Relaxed structures: Pb3C2Ge

In Pb3C2Ge, a fraction x of the Pb atoms was replaced by Sn. Every composition used one cell of 12 atoms with 6 of these sites, and the atoms and the lattice relaxed.

Pb3C2Ge (Cm), relaxed in r2SCAN (our DFT code):
{"group": "Cm", "cell": {"a": 6.959, "b": 12.017, "c": 3.931, "beta": 124.39}, "sites": [["C", "4b", 0.4979, 0.1713, 0.9977], ["Ge", "2a", 0.4939, 0.5, 0.994], ["Pb", "2a", 0.3108, 0, 0.8112], ["Pb", "4b", 0.2247, 0.314, 0.7247]]}

Pb3C2Ge (Cm), relaxed in PBEsol (our DFT code):
{"group": "Cm", "cell": {"a": 6.94, "b": 11.969, "c": 3.876, "beta": 123.9}, "sites": [["C", "4b", 0.498, 0.1715, 0.9976], ["Ge", "2a", 0.4911, 0.5, 0.9922], ["Pb", "2a", 0.3152, 0, 0.8159], ["Pb", "4b", 0.2239, 0.3129, 0.7233]]}

Pb3C2Ge (Cm), relaxed in r2SCAN+SOC (our DFT code):
{"group": "Cm", "cell": {"a": 6.937, "b": 11.983, "c": 3.928, "beta": 124.48}, "sites": [["C", "4b", 0.4981, 0.1713, 0.9979], ["Ge", "2a", 0.4944, 0.5, 0.9947], ["Pb", "2a", 0.3098, 0, 0.8102], ["Pb", "4b", 0.2248, 0.3142, 0.7246]]}

Pb3C2Ge (Cm), relaxed in HSE06 (our DFT code):
{"group": "Cm", "cell": {"a": 6.906, "b": 11.933, "c": 3.913, "beta": 124.46}, "sites": [["C", "4b", 0.498, 0.1714, 0.9979], ["Ge", "2a", 0.4944, 0.5, 0.995], ["Pb", "2a", 0.3109, 0, 0.8112], ["Pb", "4b", 0.2243, 0.3139, 0.724]]}

Pb3C2Ge (Cm), relaxed in LDA (CP2K):
{"group": "Cm", "cell": {"a": 6.735, "b": 11.646, "c": 3.832, "beta": 124.65}, "sites": [["C", "4b", 0.4986, 0.1713, 0.9984], ["Ge", "2a", 0.4952, 0.5, 0.9957], ["Pb", "2a", 0.3069, 0, 0.8073], ["Pb", "4b", 0.2254, 0.3147, 0.7251]]}

SnPb5C4Ge2 (P1), relaxed in PBEsol (our DFT code):
12
Lattice="1.9181 -5.9449 2.8372 -1.9186 -5.9615 -2.8714 3.8424 -0.0163 -5.7124" pbc="T T T"
Ge 1.918 -5.984 -8.516
C 3.842 -8.002 -5.725
Pb 0.001 -5.982 -4.668
Pb 3.85 -5.954 -4.686
Pb 3.839 -9.689 -4.168
Pb 3.836 -2.259 -4.137
C 1.852 -9.867 -2.914
Ge 1.939 -5.897 -2.795
C 1.917 -2.123 -2.795
Pb 1.919 -8.184 -1.313
Sn 1.917 -3.722 -1.278
C 0.066 -3.895 -0.05

SnPb5C4Ge2 (P1), relaxed in BEEF-vdW (VASP):
12
Lattice="1.9505 -6.1004 2.9252 -1.9525 -6.1203 -2.9654 3.918 -0.0186 -5.9008" pbc="T T T"
Ge 1.948 -6.14 -8.786
C 3.916 -8.213 -5.918
Pb 3.924 -6.108 -4.869
Pb 0 -6.146 -4.829
Pb 3.909 -9.932 -4.31
Pb 3.909 -2.326 -4.275
C 1.878 -10.13 -3.016
Ge 1.987 -6.052 -2.877
C 1.957 -2.194 -2.874
Pb 1.955 -8.412 -1.357
Sn 1.956 -3.818 -1.323
C 0.079 -3.993 -0.06

SnPb5C4Ge2 (P1), relaxed in HSE06 (our DFT code):
12
Lattice="1.941 -5.9263 2.8031 -1.9424 -5.9421 -2.8348 3.8802 -0.015 -5.6356" pbc="T T T"
Ge 1.926 -5.969 -8.427
C 3.881 -7.976 -5.647
Pb -0.007 -5.959 -4.58
Pb 3.882 -5.937 -4.593
Pb 3.882 -9.674 -4.115
Pb 3.88 -2.239 -4.08
C 1.876 -9.836 -2.872
Ge 1.947 -5.879 -2.779
C 1.939 -2.104 -2.762
Pb 1.942 -8.142 -1.296
Sn 1.941 -3.72 -1.262
C 0.063 -3.888 -0.045

SnPb5C4Ge2 (P1), relaxed in LDA (CP2K):
12
Lattice="1.9031 -5.7918 2.7372 -1.9042 -5.8042 -2.7615 3.8038 -0.0117 -5.4962" pbc="T T T"
Ge 1.89 -5.824 -8.221
C 3.805 -7.79 -5.506
Pb 3.805 -5.799 -4.453
Pb -0.005 -5.818 -4.446
Pb 3.806 -9.456 -4.011
Pb 3.805 -2.172 -3.986
C 1.847 -9.611 -2.794
Ge 1.905 -5.755 -2.714
C 1.902 -2.048 -2.703
Pb 1.904 -7.948 -1.263
Sn 1.902 -3.641 -1.235
C 0.055 -3.802 -0.037

Sn3Pb3C4Ge2 (Cm), relaxed in PBEsol (our DFT code):
{"group": "Cm", "cell": {"a": 6.761, "b": 11.708, "c": 6.762, "beta": 111.17}, "sites": [["C", "4b", 0.0067, 0.3343, 0.0108], ["C", "4b", 0.4934, 0.322, 0.487], ["Ge", "2a", 0.0196, 0.5, 0.5095], ["Ge", "2a", 0.4903, 0.5, 0.9846], ["Pb", "2a", 0.0981, 0, 0.4024], ["Pb", "4b", 0.1369, 0.1888, 0.8606], ["Sn", "2a", 0.0896, 0.5, 0.9129], ["Sn", "4b", 0.1391, 0.3145, 0.3619]]}

Sn3Pb3C4Ge2 (Cm), relaxed in BEEF-vdW (VASP):
{"group": "Cm", "cell": {"a": 6.921, "b": 11.978, "c": 6.927, "beta": 111.38}, "sites": [["C", "4b", 0.008, 0.3354, 0.0121], ["C", "4b", 0.492, 0.3211, 0.4846], ["Ge", "2a", 0.0217, 0.5, 0.5114], ["Ge", "2a", 0.4899, 0.5, 0.9844], ["Pb", "2a", 0.0984, 0, 0.4027], ["Pb", "4b", 0.1366, 0.1893, 0.8603], ["Sn", "2a", 0.0897, 0.5, 0.9147], ["Sn", "4b", 0.1386, 0.3146, 0.3614]]}

Sn3Pb3C4Ge2 (Cm), relaxed in r2SCAN+SOC (our DFT code):
{"group": "Cm", "cell": {"a": 6.764, "b": 11.716, "c": 6.766, "beta": 110.29}, "sites": [["C", "4b", 0.0077, 0.1778, 0.5125], ["C", "4b", 0.492, 0.1655, 0.9893], ["Ge", "2a", 0.0078, 0, 0.011], ["Ge", "2a", 0.4862, 0, 0.4924], ["Pb", "2a", 0.4013, 0.5, 0.5991], ["Pb", "4b", 0.3624, 0.3125, 0.1385], ["Sn", "2a", 0.4065, 0, 0.0909], ["Sn", "4b", 0.362, 0.1845, 0.638]]}

Sn3Pb3C4Ge2 (Cm), relaxed in HSE06 (our DFT code):
{"group": "Cm", "cell": {"a": 6.733, "b": 11.666, "c": 6.737, "beta": 110.16}, "sites": [["C", "4b", 0.0067, 0.1775, 0.5112], ["C", "4b", 0.4931, 0.1662, 0.9904], ["Ge", "2a", 0.0078, 0, 0.0101], ["Ge", "2a", 0.4865, 0, 0.4925], ["Pb", "2a", 0.4014, 0.5, 0.5985], ["Pb", "4b", 0.3623, 0.3124, 0.139], ["Sn", "2a", 0.4069, 0, 0.0909], ["Sn", "4b", 0.3616, 0.1849, 0.6384]]}

Sn3Pb3C4Ge2 (Cm), relaxed in LDA (CP2K):
{"group": "Cm", "cell": {"a": 6.605, "b": 11.445, "c": 6.606, "beta": 110.19}, "sites": [["C", "4b", 0.0063, 0.3333, 0.0085], ["C", "4b", 0.494, 0.3233, 0.4901], ["Ge", "2a", 0.0116, 0.5, 0.5057], ["Ge", "2a", 0.4938, 0.5, 0.9911], ["Pb", "2a", 0.0994, 0, 0.4007], ["Pb", "4b", 0.1373, 0.1867, 0.8619], ["Sn", "2a", 0.0942, 0.5, 0.9074], ["Sn", "4b", 0.1379, 0.3152, 0.362]]}

Sn5PbC4Ge2 (P1), relaxed in PBEsol (our DFT code):
12
Lattice="1.9025 -5.7401 2.7162 -1.9019 -5.7529 -2.7428 3.8041 -0.013 -5.4588" pbc="T T T"
Ge 3.794 -11.442 -5.483
Sn 3.805 -5.769 -4.448
Sn -0.005 -5.748 -4.436
Sn 3.805 -9.349 -3.955
Pb 3.807 -2.148 -3.958
C 1.903 -9.515 -2.747
Ge 1.909 -5.765 -2.725
C 1.837 -1.973 -2.683
Sn 1.903 -7.901 -1.226
Sn 1.903 -3.618 -1.229
C 0.001 -3.835 -0.061
C 0.068 -7.719 0.027

Sn5PbC4Ge2 (P1), relaxed in BEEF-vdW (VASP):
12
Lattice="1.9422 -5.8512 2.7735 -1.9409 -5.865 -2.8029 3.8834 -0.0146 -5.5765" pbc="T T T"
Ge 3.875 -11.662 -5.61
Sn -0.004 -5.858 -4.528
Sn 3.888 -5.883 -4.543
Sn 3.887 -9.534 -4.047
Pb 3.885 -2.193 -4.045
C 1.943 -9.7 -2.805
Ge 1.952 -5.876 -2.792
C 1.863 -2.008 -2.733
Sn 1.942 -8.05 -1.255
Sn 1.94 -3.689 -1.26
C 0.001 -3.922 -0.067
C 0.08 -7.867 0.035

Sn5PbC4Ge2 (P1), relaxed in HSE06 (our DFT code):
12
Lattice="1.9061 -5.7382 2.707 -1.9054 -5.7514 -2.7344 3.8117 -0.0135 -5.4416" pbc="T T T"
Ge 3.805 -11.441 -5.473
Sn 3.813 -5.766 -4.425
Sn -0.002 -5.749 -4.415
Sn 3.812 -9.352 -3.946
Pb 3.814 -2.141 -3.949
C 1.907 -9.513 -2.738
Ge 1.912 -5.764 -2.723
C 1.846 -1.975 -2.678
Sn 1.905 -7.895 -1.224
Sn 1.907 -3.622 -1.227
C 0 -3.827 -0.054
C 0.061 -7.718 0.025

Sn5PbC4Ge2 (P1), relaxed in LDA (CP2K):
12
Lattice="1.8718 -5.6468 2.6663 -1.8716 -5.658 -2.6893 3.7435 -0.0113 -5.3557" pbc="T T T"
Ge 3.736 -11.269 -5.376
Sn -0.002 -5.655 -4.334
Sn 3.745 -5.671 -4.345
Sn 3.743 -9.207 -3.888
Pb 3.745 -2.101 -3.891
C 1.872 -9.362 -2.691
Ge 1.878 -5.666 -2.675
C 1.82 -1.94 -2.64
Sn 1.871 -7.761 -1.209
Sn 1.872 -3.563 -1.211
C 0.053 -7.593 0.022
C 0.001 -3.761 -0.046

Sn3C2Ge (Cm), relaxed in r2SCAN (our DFT code):
{"group": "Cm", "cell": {"a": 6.61, "b": 11.47, "c": 3.794, "beta": 125.01}, "sites": [["C", "4b", 0.4993, 0.172, 0.9994], ["Ge", "2a", 0.4958, 0.5, 0.9956], ["Sn", "2a", 0.3091, 0, 0.8089], ["Sn", "4b", 0.2233, 0.3137, 0.7233]]}

Sn3C2Ge (Cm), relaxed in PBEsol (our DFT code):
{"group": "Cm", "cell": {"a": 6.593, "b": 11.435, "c": 3.765, "beta": 124.81}, "sites": [["C", "4b", 0.4994, 0.1722, 0.9991], ["Ge", "2a", 0.494, 0.5, 0.9947], ["Sn", "2a", 0.3125, 0, 0.8131], ["Sn", "4b", 0.2223, 0.3129, 0.7219]]}

Sn3C2Ge (Cm), relaxed in BEEF-vdW (VASP):
{"group": "Cm", "cell": {"a": 6.723, "b": 11.641, "c": 3.847, "beta": 124.9}, "sites": [["C", "4b", 0.499, 0.172, 0.9992], ["Ge", "2a", 0.4957, 0.5, 0.9952], ["Sn", "2a", 0.3105, 0, 0.81], ["Sn", "4b", 0.2229, 0.3132, 0.7232]]}

Sn3C2Ge (Cm), relaxed in r2SCAN+SOC (our DFT code):
{"group": "Cm", "cell": {"a": 6.609, "b": 11.468, "c": 3.793, "beta": 125.02}, "sites": [["C", "4b", 0.4992, 0.172, 0.9994], ["Ge", "2a", 0.4959, 0.5, 0.9956], ["Sn", "2a", 0.309, 0, 0.8087], ["Sn", "4b", 0.2233, 0.3138, 0.7235]]}

Sn3C2Ge (Cm), relaxed in HSE06 (our DFT code):
{"group": "Cm", "cell": {"a": 6.59, "b": 11.431, "c": 3.778, "beta": 124.96}, "sites": [["C", "4b", 0.4992, 0.1722, 0.9992], ["Ge", "2a", 0.4958, 0.5, 0.996], ["Sn", "2a", 0.3105, 0, 0.8107], ["Sn", "4b", 0.2226, 0.3133, 0.7225]]}

Sn3C2Ge (Cm), relaxed in LDA (CP2K):
{"group": "Cm", "cell": {"a": 6.491, "b": 11.262, "c": 3.711, "beta": 124.86}, "sites": [["C", "4b", 0.4991, 0.172, 0.9992], ["Ge", "2a", 0.4951, 0.5, 0.995], ["Sn", "2a", 0.3094, 0, 0.8092], ["Sn", "4b", 0.2237, 0.3137, 0.7237]]}
